Relaxed structures: Pb4Cd2S3Se3

In Pb4Cd2S3Se3, every Cd atom was replaced by Be, Mg or Hg. Each began in the structure of Pb4Cd2S3Se3, and the atoms and the lattice relaxed within its symmetry.

Pb4Be2S3Se3 (C2/m), unstable to distortion according to a learned potential, relaxed in PBEsol:
{"group": "C2/m", "cell": {"a": 6.609, "b": 12.425, "c": 8.028, "beta": 109.96}, "sites": [["Be", "4i", 0.1955, 0.5, 0.5269], ["Pb", "8j", 0.2422, 0.3287, 0.2204], ["S", "2c", 0, 0, 0.5], ["S", "4h", 0, 0.3695, 0.5], ["Se", "2b", 0, 0.5, 0], ["Se", "4g", 0, 0.1557, 0]]}

Pb4Be2S3Se3 (C2/m), unstable to distortion according to a learned potential, relaxed in HSE06:
{"group": "C2/m", "cell": {"a": 6.589, "b": 13.128, "c": 8.25, "beta": 108.96}, "sites": [["Be", "4i", 0.1923, 0.5, 0.5233], ["Pb", "8j", 0.2375, 0.3382, 0.2162], ["S", "2c", 0, 0, 0.5], ["S", "4h", 0, 0.3765, 0.5], ["Se", "2b", 0, 0.5, 0], ["Se", "4g", 0, 0.176, 0]]}

Pb4Mg2S3Se3 (C2/m), relaxed in PBEsol:
{"group": "C2/m", "cell": {"a": 7.122, "b": 12.39, "c": 7.128, "beta": 111.02}, "sites": [["Mg", "4i", 0.2428, 0.5, 0.7303], ["Pb", "8j", 0.2482, 0.1685, 0.7424], ["S", "2c", 0, 0, 0.5], ["S", "4h", 0, 0.358, 0.5], ["Se", "2b", 0, 0.5, 0], ["Se", "4g", 0, 0.1453, 0]]}

Pb4Mg2S3Se3 (C2/m), relaxed in HSE06:
{"group": "C2/m", "cell": {"a": 7.18, "b": 12.524, "c": 7.188, "beta": 111.23}, "sites": [["Mg", "4i", 0.2418, 0.5, 0.729], ["Pb", "8j", 0.2487, 0.1672, 0.7433], ["S", "2c", 0, 0, 0.5], ["S", "4h", 0, 0.3594, 0.5], ["Se", "2b", 0, 0.5, 0], ["Se", "4g", 0, 0.1447, 0]]}

Pb4Hg2S3Se3 (C2/m), unstable to distortion according to a learned potential, relaxed in PBEsol:
{"group": "C2/m", "cell": {"a": 7.248, "b": 12.296, "c": 7.248, "beta": 110.73}, "sites": [["Hg", "4i", 0.2441, 0.5, 0.7412], ["Pb", "8j", 0.2463, 0.1672, 0.7398], ["S", "2c", 0, 0, 0.5], ["S", "4h", 0, 0.3498, 0.5], ["Se", "2b", 0, 0.5, 0], ["Se", "4g", 0, 0.153, 0]]}

Pb4Hg2S3Se3 (C2/m), unstable to distortion according to a learned potential, relaxed in HSE06:
{"group": "C2/m", "cell": {"a": 7.347, "b": 12.435, "c": 7.344, "beta": 111.23}, "sites": [["Hg", "4i", 0.243, 0.5, 0.7418], ["Pb", "8j", 0.2464, 0.1657, 0.7404], ["S", "2c", 0, 0, 0.5], ["S", "4h", 0, 0.351, 0.5], ["Se", "2b", 0, 0.5, 0], ["Se", "4g", 0, 0.152, 0]]}

Pb4Mg2S3Se3 (C2/m), held on the lattice of Pb4Cd2S3Se3, relaxed in r2SCAN:
{"group": "C2/m", "cell": {"a": 7.285, "b": 12.537, "c": 7.285, "beta": 110.89}, "sites": [["Mg", "4i", 0.2409, 0.5, 0.7285], ["Pb", "8j", 0.2485, 0.1671, 0.7439], ["S", "2c", 0, 0, 0.5], ["S", "4h", 0, 0.3593, 0.5], ["Se", "2b", 0, 0.5, 0], ["Se", "4g", 0, 0.1451, 0]]}

Pb4Mg2S3Se3 (C2/m), held on the lattice of Pb4Cd2S3Se3, relaxed in PBEsol:
{"group": "C2/m", "cell": {"a": 7.206, "b": 12.357, "c": 7.207, "beta": 110.75}, "sites": [["Mg", "4i", 0.2417, 0.5, 0.7296], ["Pb", "8j", 0.2482, 0.1681, 0.743], ["S", "2c", 0, 0, 0.5], ["S", "4h", 0, 0.3576, 0.5], ["Se", "2b", 0, 0.5, 0], ["Se", "4g", 0, 0.1455, 0]]}

Pb4Mg2S3Se3 (C2/m), held on the lattice of Pb4Cd2S3Se3, relaxed in HSE06:
{"group": "C2/m", "cell": {"a": 7.285, "b": 12.512, "c": 7.287, "beta": 110.88}, "sites": [["Mg", "4i", 0.2401, 0.5, 0.7272], ["Pb", "8j", 0.2486, 0.1667, 0.7443], ["S", "2c", 0, 0, 0.5], ["S", "4h", 0, 0.359, 0.5], ["Se", "2b", 0, 0.5, 0], ["Se", "4g", 0, 0.1451, 0]]}
